Relaxed structures: Cu2GeS3

The Cu and Ge atoms of Cu2GeS3 were arranged in different patterns on the sites that they share. All patterns used one cell of 12 atoms with 6 of these sites, and the atoms and the lattice relaxed.

Cu2GeS3 (Cc), relaxed in r2SCAN (VASP):
{"group": "Cc", "cell": {"a": 6.42, "b": 11.21, "c": 6.441, "beta": 109.03}, "sites": [["Cu", "4a", 0.4953, 0.2476, 0.0004], ["Cu", "4a", 0.4997, 0.4153, 0.4999], ["Ge", "4a", 0.4792, 0.0874, 0.4802], ["S", "4a", 0.1153, 0.0846, 0.3753], ["S", "4a", 0.1185, 0.2529, 0.8735], ["S", "4a", 0.1197, 0.4178, 0.3659]]}

Cu2GeS3 (Cm), Imm2 order, relaxed in r2SCAN (VASP):
{"group": "Cm", "cell": {"a": 6.471, "b": 11.102, "c": 3.747, "beta": 125.37}, "sites": [["Cu", "4b", 0.2445, 0.3334, 0.0032], ["Ge", "2a", 0.2754, 0, 0.0346], ["S", "2a", 0.0044, 0, 0.2635], ["S", "4b", 0.0009, 0.3323, 0.2596]]}

Cu2GeS3 (Cm), Imm2 order, relaxed in PBEsol (VASP):
{"group": "Cm", "cell": {"a": 6.424, "b": 11.036, "c": 3.744, "beta": 125.64}, "sites": [["Cu", "4b", 0.2561, 0.3334, 0.9976], ["Ge", "2a", 0.2252, 0, 0.9664], ["S", "2a", 0.4993, 0, 0.7405], ["S", "4b", 0.4957, 0.3305, 0.7371]]}
